Relaxed structures: VMoC

Films of VMoC with (11-20) faces were cut to different thicknesses. Each has the bulk's composition, and bare surfaces. The in-plane lattice was held at the bulk's, and all atoms relaxed.

The (11-20) surface of VMoC (P3m1), 4.4 Å film, relaxed in r2SCAN:
9
Lattice="4.5624 0 0 0 5.1438 0 0 0 15.9547" pbc="T T F"
C 3.47 0.861 6.436
Mo 2.193 4.474 6.73
V 0.092 2.374 6.806
Mo 2.277 1.728 7.977
C 3.47 3.447 7.977
V 0.04 5.126 7.977
V 0.092 2.374 9.148
Mo 2.193 4.474 9.225
C 3.47 0.861 9.519

The (11-20) surface of VMoC (P3m1), 4.4 Å film, relaxed in PBEsol:
9
Lattice="4.5339 0 0 0 5.1176 0 0 0 15.9547" pbc="T T F"
C 3.456 0.854 6.471
V 0.028 2.43 6.69
Mo 2.24 4.387 6.674
Mo 2.202 1.717 7.977
C 3.462 3.415 7.977
V 0.076 5.115 7.977
V 0.028 2.43 9.265
Mo 2.24 4.387 9.281
C 3.456 0.854 9.484

The (11-20) surface of VMoC (P3m1), 5.9 Å film, relaxed in r2SCAN:
12
Lattice="4.5624 0 0 0 5.1438 0 0 0 17.432" pbc="T T F"
C 3.49 0.861 6.412
V 0.085 2.385 6.696
Mo 2.21 4.464 6.678
Mo 2.248 1.747 7.938
C 3.483 3.424 7.913
V 0.013 5.123 7.93
C 3.483 0.852 9.519
V 0.013 2.551 9.502
Mo 2.248 4.319 9.494
V 0.085 4.956 10.736
Mo 2.21 1.892 10.754
C 3.49 3.433 11.02

The (11-20) surface of VMoC (P3m1), 5.9 Å film, relaxed in PBEsol:
12
Lattice="4.5339 0 0 0 5.1176 0 0 0 17.432" pbc="T T F"
C 3.463 0.855 6.439
V 0.07 2.395 6.695
Mo 2.215 4.417 6.676
Mo 2.234 1.731 7.949
C 3.46 3.409 7.943
V 0.016 5.106 7.948
C 3.46 0.85 9.489
V 0.016 2.547 9.484
Mo 2.234 4.29 9.483
V 0.07 4.953 10.737
Mo 2.215 1.858 10.756
C 3.463 3.414 10.993

The (11-20) surface of VMoC (P3m1), 7.4 Å film, relaxed in r2SCAN:
15
Lattice="4.5624 0 0 0 5.1438 0 0 0 18.9094" pbc="T T F"
C 3.494 0.854 6.421
V 0.062 2.402 6.687
Mo 2.204 4.451 6.683
Mo 2.244 1.73 7.941
C 3.49 3.431 7.918
V 0.036 5.128 7.935
C 3.497 0.863 9.455
V 4.542 2.577 9.455
Mo 2.288 4.288 9.455
Mo 2.244 1.73 10.968
C 3.49 3.431 10.991
V 0.036 5.128 10.974
V 0.062 2.402 12.222
Mo 2.204 4.451 12.227
C 3.494 0.854 12.489

The (11-20) surface of VMoC (P3m1), 7.4 Å film, relaxed in PBEsol:
15
Lattice="4.5339 0 0 0 5.1176 0 0 0 18.9094" pbc="T T F"
C 3.465 0.848 6.445
V 0.056 2.399 6.698
Mo 2.203 4.415 6.687
C 3.465 3.415 7.936
Mo 2.234 1.72 7.958
V 0.035 5.105 7.951
C 3.473 0.858 9.455
V 4.514 2.568 9.455
Mo 2.274 4.267 9.455
Mo 2.234 1.72 10.952
C 3.465 3.415 10.974
V 0.035 5.105 10.959
V 0.056 2.399 12.211
Mo 2.203 4.415 12.223
C 3.465 0.848 12.464
